In3Ga5Al2Sb10 (Pm)

This crystal was modelled from Ga4AlSb5 (R3m; itself made from GaSb by substitution) by replacing 37.5% of the Ga by In in an ordered pattern.

Method
Structure relaxed by r2SCAN in the program VASP. Also run on that structure: the hybrid HSE06 (VASP). Relaxed separately: PBE (VASP).

Computing times, on virtual CPUs of a shared server
Method | k-points | One run
r2SCAN (VASP) | 5×3×1 | not given
r2SCAN (GPAW) | 5×3×1 | 31 min on 8 CPUs
PBE (VASP) | 5×3×1 | not given
r2SCAN+D3(BJ) (VASP) | 5×3×1 | not given
HSE06 (VASP) | 3×2×1 | not given
One run is the wall time to compute the 20-atom cell from scratch, at fixed geometry with those k-points, plus any analysis of its bands, orbitals and charges, which differs between methods.

Structure
The crystal is monoclinic (Pm). Its primitive cell in POSCAR format:
In3Ga5Al2Sb10
1.0
-2.2216 -3.8479 0
6.6498 -3.8392 -0.0026
-2.2218 1.2828 18.0529
Al In Ga Sb
2 3 5 10
Direct
0.5 0.8954 0.2016
0 0.4042 0.1995
0 0.002 0.0025
0 0.5986 0.798
0.5 0.3 0.4008
0.5 0.4968 0.0006
0.5 0.1021 0.7976
0 0.1957 0.6001
0.5 0.7038 0.5979
0 0.801 0.4007
0.5 0.1588 0.9451
0 0.639 0.9538
0 0.2365 0.7469
0.5 0.7633 0.7451
0 0.8492 0.548
0.5 0.3525 0.557
0.5 0.9367 0.3499
0 0.4633 0.347
0 0.0535 0.159
0.5 0.5476 0.1486

Properties
Property | Method and value
Band gap (eV) | r2SCAN gives 0.28, HSE06 gives 0.70, PBE gives 0.00
Formation energy (eV/atom) | r2SCAN gives −0.222, PBE gives −0.134
Volume per atom (Å³) | r2SCAN gives 30.79, PBE gives 31.99

The r2SCAN gap is so narrow that the bands may be crossed or inverted. Local-orbital PBE in the program CP2K has no result, as its relaxation didn't settle in 14 steps.

Stability
At 0 K, the machine-learned potential PET-OMAD-S finds no imaginary vibration in a supercell of 40 atoms. Its r2SCAN energy of mixing from Ga4AlSb5 and In4AlSb5 in the Cm structure is +8 meV/atom.